Crystal record: Sn5Ge3Si2 (Imm2)

The starting structure is that of Ge (Fd-3m), with 1/2 of the Ge replaced by Sn and 1/5 of the Ge replaced by Si in one ordered arrangement.

How was it computed?
r2SCAN: meta-GGA DFT (VASP), gave the structure
PET-MAD-S 1.6: machine-learned potential, relaxed for itself

Computing times, on virtual CPUs of a shared Intel Xeon server
Method | k-points | One run
r2SCAN (VASP) | 7×7×7 | 2.8 min on 16 CPUs
MS0 (VASP) | 7×7×7 | 5.3 min on 8 CPUs
PET-MAD-S 1.6 | n/a | under 1 s on 1 CPU
One run is the wall time to compute the 10-atom cell from scratch, at fixed geometry with those k-points, plus any analysis of its bands, orbitals and charges, which differs between methods.

The density of states is a broadened average over interpolated bands, and can be 20% or more from the value at the Fermi level itself.

Where are the atoms?
The crystal is orthorhombic (Imm2). Its primitive cell in extended XYZ format, in Å:
10
Lattice="0 -4.2982 0 -4.2843 0 0 2.1422 -2.1491 -15.2637" pbc="T T T"
Si -2.142 -2.149 -3.302
Si -2.142 -2.149 -8.985
Ge 0 -2.149 -4.597
Ge 0 -4.298 -5.942
Ge -2.142 -4.298 -13.781
Sn 0 -4.298 -0.052
Sn -2.142 -4.298 -1.826
Sn -2.142 -4.298 -7.494
Sn 0 -2.149 -10.47
Sn 0 -4.298 -12.239

What does the calculation predict?
Method | Formation energy (eV/atom) | Volume per atom (Å³) | Bulk modulus (GPa) | Density of states at E_F (states/eV per atom)
r2SCAN | 0.108 | 28.11 | n/a | 0.05
PET-MAD-S 1.6 | 0.100 | 28.26 | 53 | n/a

It has no band gap in r2SCAN.

What is known of its stability?
At 0 K, PET-MAD-S 1.6 finds no imaginary vibration in a supercell of 40 atoms. In r2SCAN it is unstable against its elements.